Mg3Cd3Se5Te (P3m1)

The starting structure is that of CdSe (P6_3mc), with 1/6 of the Se replaced by Te and 1/2 of the Cd replaced by Mg in one ordered arrangement.

Method
VASP relaxed the cell in r2SCAN, with PBE PAW potentials (Mg, Se, Cd, Te), a 450 eV cutoff, Gaussian smearing of 0.02 eV. That geometry also served for the hybrid HSE06 (VASP).

Computing times, on virtual CPUs of a shared Intel Xeon server
Method | k-points | One run
r2SCAN (VASP) | 6×6×1 | not given
r2SCAN (GPAW) | 6×6×1 | 4.7 min on 2 CPUs
mBJ (VASP) | 6×6×1 | not given
PBEsol0 (VASP) | 4×4×1 | not given
HSE06 (VASP) | 4×4×1 | not given
One run is the wall time to compute the 12-atom cell from scratch, at fixed geometry with those k-points, plus any analysis of its bands, orbitals and charges, which differs between methods. Semilocal runs correct the energies, forces and stresses of HSE06 (VASP) for a coarse k-mesh, and a single run's time leaves them out.

Spin-orbit coupling is left out of the properties listed below, though the crystal holds Te. The HSE06 k-mesh is coarse, which can put its gap about 0.1 eV off.

Structure
data_Mg3Cd3Se5Te
_symmetry_space_group_name_H-M 'P3m1'
_symmetry_Int_Tables_number 156
_cell_length_a 4.33
_cell_length_b 4.33
_cell_length_c 21.092
_cell_angle_alpha 90
_cell_angle_beta 90
_cell_angle_gamma 120
loop_
_atom_site_label
_atom_site_fract_x
_atom_site_fract_y
_atom_site_fract_z
Mg1 0.3333 0.6667 0.3392
Mg2 0.3333 0.6667 0.6658
Mg3 0.6667 0.3333 0.8232
Se1 0.6667 0.3333 0.3045
Se2 0.6667 0.3333 0.6307
Se3 0.3333 0.6667 0.4615
Se4 0.6667 0.3333 0.9454
Se5 0.3333 0.6667 0.7878
Cd1 0.6667 0.3333 0.1787
Cd2 0.6667 0.3333 0.5043
Cd3 0.3333 0.6667 0.9881
Te1 0.3333 0.6667 0.1225

Properties
Property | Method and value
Band gap (eV) | r2SCAN gives 1.00, HSE06 gives 1.37
Formation energy (eV/atom) | r2SCAN gives −1.061
Volume per atom (Å³) | r2SCAN gives 28.54
Harmonic-mean electron mass (m_e) | r2SCAN gives 0.156, HSE06 gives 0.159

In r2SCAN the gap is direct; the valence edge is mainly Te p; the conduction edge is mainly Cd s and Se s. LDA in the program Quantum ESPRESSO disagrees on the band gap, giving 0.26 eV. Local-orbital LDA in the program SIESTA disagrees on the band gap, giving 0.39 eV.

Stability
At 0 K, the machine-learned potential PET-OMat-S finds no imaginary vibration in a supercell of 48 atoms.